Relaxed structures: Cu2AlTeSe2

In Cu2AlTeSe2, one Te atom in 6 was replaced by N, P or Cl. All runs used one cell of 36 atoms, in which the atoms and the lattice relaxed.

Cu2AlTeSe2 (Cm), relaxed in r2SCAN:
{"group": "Cm", "cell": {"a": 6.902, "b": 11.919, "c": 6.695, "beta": 90.02}, "sites": [["Al", "2a", 0.1911, 0.5, 0.0403], ["Al", "2a", 0.3089, 0, 0.5403], ["Cu", "4b", 0.1574, 0.1773, 0], ["Cu", "4b", 0.3425, 0.3227, 0.5], ["Se", "4b", 0.1602, 0.1719, 0.6448], ["Se", "4b", 0.3398, 0.328, 0.1447], ["Te", "2a", 0.1777, 0.5, 0.6443], ["Te", "2a", 0.3223, 0, 0.1444]]}

Cu2AlTeSe2 (Cm), relaxed in PBEsol:
{"group": "Cm", "cell": {"a": 6.849, "b": 11.82, "c": 6.645, "beta": 90.02}, "sites": [["Al", "2a", 0.1927, 0.5, 0.0415], ["Al", "2a", 0.3074, 0, 0.5415], ["Cu", "4b", 0.158, 0.1772, 0.9995], ["Cu", "4b", 0.3419, 0.3228, 0.4995], ["Se", "4b", 0.1577, 0.1742, 0.6457], ["Se", "4b", 0.3424, 0.3258, 0.1456], ["Te", "2a", 0.18, 0.5, 0.6423], ["Te", "2a", 0.3201, 0, 0.1424]]}

N substituting for Te in Cu2AlTeSe2 (Cm), 1 in 6, relaxed in r2SCAN:
36
Lattice="-5.8637 3.4161 -6.5891 5.8637 3.4161 -6.5891 0 -6.7635 -6.5537" pbc="T T T"
Al 0 2.124 -16.721
Cu -2.09 -0.961 -16.451
Cu 2.09 -0.961 -16.451
Se -2.102 -1.069 -14.092
Se 2.102 -1.069 -14.092
Te 0 2.211 -14.088
Al 0 -2.05 -13.386
Cu -4.405 -1.985 -13.415
Cu 4.405 -1.985 -13.415
Al 0 4.755 -13.445
Cu -2.102 1.106 -13.154
Cu 2.102 1.106 -13.154
Se -3.884 -2.269 -10.986
Se 3.884 -2.269 -10.986
Se -2.046 1.118 -10.798
Se 2.046 1.118 -10.798
Te 0 4.633 -10.805
Te 0 -2.178 -10.741
Al 0 2.114 -10.084
Cu -2.148 -1.075 -9.88
Cu 2.148 -1.075 -9.88
Cu -3.853 2.349 -9.852
Cu 3.853 2.349 -9.852
Al 0 -4.599 -9.53
N 0 -4.337 -7.7
Se -1.932 -1.155 -7.524
Se 1.932 -1.155 -7.524
Te 0 2.165 -7.461
Se -3.851 2.411 -7.485
Se 3.851 2.411 -7.485
Al 0 -2.611 -7.039
Cu -2.089 1.04 -6.508
Cu 2.089 1.04 -6.508
Te 0 -2.24 -4.363
Se -1.914 1.147 -4.117
Se 1.914 1.147 -4.117

N substituting for Te in Cu2AlTeSe2 (Cm), 1 in 6, relaxed in PBEsol:
36
Lattice="-5.8135 3.3826 -6.5423 5.8135 3.3826 -6.5423 0 -6.7118 -6.5147" pbc="T T T"
Al 0 2.081 -16.604
Cu -2.076 -0.963 -16.339
Cu 2.076 -0.963 -16.339
Se -2.125 -1.063 -14.002
Se 2.125 -1.063 -14.002
Te 0 2.162 -13.971
Al 0 4.716 -13.362
Cu -4.376 -1.979 -13.31
Al 0 -2.026 -13.315
Cu 4.376 -1.979 -13.31
Cu -2.092 1.087 -13.059
Cu 2.092 1.087 -13.059
Se -3.83 -2.272 -10.933
Se 3.83 -2.272 -10.933
Te 0 -2.162 -10.665
Se -2.058 1.085 -10.728
Se 2.058 1.085 -10.728
Te 0 4.604 -10.72
Al 0 2.078 -10.025
Cu -2.132 -1.084 -9.813
Cu 2.132 -1.084 -9.813
Cu -3.824 2.321 -9.771
Cu 3.824 2.321 -9.771
Al 0 -4.586 -9.476
N 0 -4.328 -7.639
Se -1.929 -1.127 -7.478
Se 1.929 -1.127 -7.478
Te 0 2.131 -7.403
Se -3.79 2.412 -7.431
Se 3.79 2.412 -7.431
Al 0 -2.59 -6.991
Cu -2.078 1.034 -6.468
Cu 2.078 1.034 -6.468
Te 0 -2.208 -4.322
Se -1.916 1.12 -4.108
Se 1.916 1.12 -4.108

P substituting for Te in Cu2AlTeSe2 (Cm), 1 in 6, relaxed in r2SCAN:
36
Lattice="-5.9103 3.421 -6.6502 5.9103 3.421 -6.6502 0 -6.8659 -6.6625" pbc="T T T"
Al 0 2.102 -16.914
Cu -2.103 -1.089 -16.638
Cu 2.103 -1.089 -16.638
Se -2.073 -1.118 -14.268
Se 2.073 -1.118 -14.268
Te 0 2.192 -14.267
Al 0 -2.138 -13.557
Al 0 4.734 -13.579
Cu -4.065 -2.238 -13.419
Cu 4.065 -2.238 -13.419
Cu -2.104 1.069 -13.313
Cu 2.104 1.069 -13.313
Se -3.886 -2.345 -11.007
Se 3.886 -2.345 -11.007
Te 0 -2.247 -10.911
Se -2.039 1.086 -10.942
Se 2.039 1.086 -10.942
Te 0 4.638 -10.933
Al 0 2.107 -10.23
Al 0 -4.753 -9.98
Cu -2.118 -1.104 -9.991
Cu 2.118 -1.104 -9.991
Cu -3.828 2.34 -9.977
Cu 3.828 2.34 -9.977
P 0 -4.65 -7.622
Se -1.997 -1.137 -7.621
Se 1.997 -1.137 -7.621
Te 0 2.187 -7.589
Se -3.876 2.358 -7.605
Se 3.876 2.358 -7.605
Al 0 -2.377 -7.006
Cu -2.101 1.049 -6.632
Cu 2.101 1.049 -6.632
Te 0 -2.222 -4.336
Se -1.998 1.115 -4.257
Se 1.998 1.115 -4.257

P substituting for Te in Cu2AlTeSe2 (Cm), 1 in 6, relaxed in PBEsol:
36
Lattice="-5.8633 3.3947 -6.6032 5.8633 3.3947 -6.6032 0 -6.8135 -6.6155" pbc="T T T"
Al 0 2.079 -16.803
Cu -2.087 -1.085 -16.518
Cu 2.087 -1.085 -16.518
Se -2.086 -1.096 -14.173
Se 2.086 -1.096 -14.173
Te 0 2.159 -14.154
Al 0 -2.109 -13.472
Al 0 4.708 -13.493
Cu -4.022 -2.226 -13.309
Cu 4.022 -2.226 -13.309
Cu -2.09 1.064 -13.218
Cu 2.09 1.064 -13.218
Se -3.828 -2.344 -10.934
Se 3.828 -2.344 -10.934
Se -2.05 1.063 -10.873
Se 2.05 1.063 -10.873
Te 0 -2.22 -10.823
Te 0 4.621 -10.846
Al 0 2.082 -10.167
Al 0 -4.727 -9.904
Cu -2.099 -1.097 -9.918
Cu 2.099 -1.097 -9.918
Cu -3.799 2.321 -9.903
Cu 3.799 2.321 -9.903
Se -2 -1.108 -7.572
Se 2 -1.108 -7.572
Se -3.818 2.359 -7.556
Se 3.818 2.359 -7.556
P 0 -4.64 -7.547
Te 0 2.157 -7.526
Al 0 -2.36 -6.968
Cu -2.086 1.047 -6.585
Cu 2.086 1.047 -6.585
Te 0 -2.187 -4.298
Se -2.002 1.094 -4.237
Se 2.002 1.094 -4.237

Cl substituting for Te in Cu2AlTeSe2 (Cm), 1 in 6, relaxed in r2SCAN:
36
Lattice="-5.9748 3.5316 -6.7226 5.9748 3.5316 -6.7226 0 -6.8282 -6.6011" pbc="T T T"
Al 0 2.326 -17.027
Cu -2.114 -0.889 -16.683
Cu 2.114 -0.889 -16.683
Te 0 2.391 -14.376
Se -2.063 -0.942 -14.307
Se 2.063 -0.942 -14.307
Al 0 4.926 -13.667
Al 0 -1.962 -13.627
Cu -2.114 1.271 -13.37
Cu 2.114 1.271 -13.37
Cu -3.487 -2.431 -13.199
Cu 3.487 -2.431 -13.199
Te 0 -2.04 -10.972
Se -2.061 1.243 -11.005
Se 2.061 1.243 -11.005
Te 0 4.804 -11.022
Se -3.921 -2.234 -10.928
Se 3.921 -2.234 -10.928
Al 0 -4.556 -10.259
Al 0 2.252 -10.311
Cu -3.908 2.473 -10.077
Cu 3.908 2.473 -10.077
Cu -2.122 -0.931 -10.005
Cu 2.122 -0.931 -10.005
Cl 0 -4.226 -7.909
Te 0 2.313 -7.661
Se -3.935 2.383 -7.693
Se 3.935 2.383 -7.693
Se -2.049 -1.033 -7.634
Se 2.049 -1.033 -7.634
Al 0 -2.054 -7.017
Cu -2.104 1.181 -6.659
Cu 2.104 1.181 -6.659
Te 0 -2.238 -4.377
Se -2.015 1.167 -4.253
Se 2.015 1.167 -4.253

Cl substituting for Te in Cu2AlTeSe2 (Cm), 1 in 6, relaxed in PBEsol:
36
Lattice="-5.9232 3.502 -6.6772 5.9232 3.502 -6.6772 0 -6.7811 -6.5619" pbc="T T T"
Al 0 2.291 -16.915
Cu -2.098 -0.896 -16.573
Cu 2.098 -0.896 -16.573
Te 0 2.347 -14.263
Se -2.07 -0.922 -14.223
Se 2.07 -0.922 -14.223
Al 0 4.886 -13.578
Al 0 -1.942 -13.55
Cu -2.096 1.259 -13.279
Cu 2.096 1.259 -13.279
Cu -3.447 -2.423 -13.114
Cu 3.447 -2.423 -13.114
Se -3.86 -2.237 -10.857
Se 3.86 -2.237 -10.857
Te 0 -2.007 -10.893
Se -2.07 1.211 -10.938
Se 2.07 1.211 -10.938
Te 0 4.777 -10.934
Al 0 -4.531 -10.207
Al 0 2.22 -10.248
Cu -3.877 2.444 -10.009
Cu 3.877 2.444 -10.009
Cu -2.103 -0.933 -9.933
Cu 2.103 -0.933 -9.933
Cl 0 -4.211 -7.854
Se -3.876 2.367 -7.653
Se 3.876 2.367 -7.653
Se -2.058 -1.004 -7.586
Se 2.058 -1.004 -7.586
Te 0 2.279 -7.596
Al 0 -2.036 -6.982
Cu -2.085 1.177 -6.61
Cu 2.085 1.177 -6.61
Te 0 -2.208 -4.338
Se -2.024 1.136 -4.235
Se 2.024 1.136 -4.235
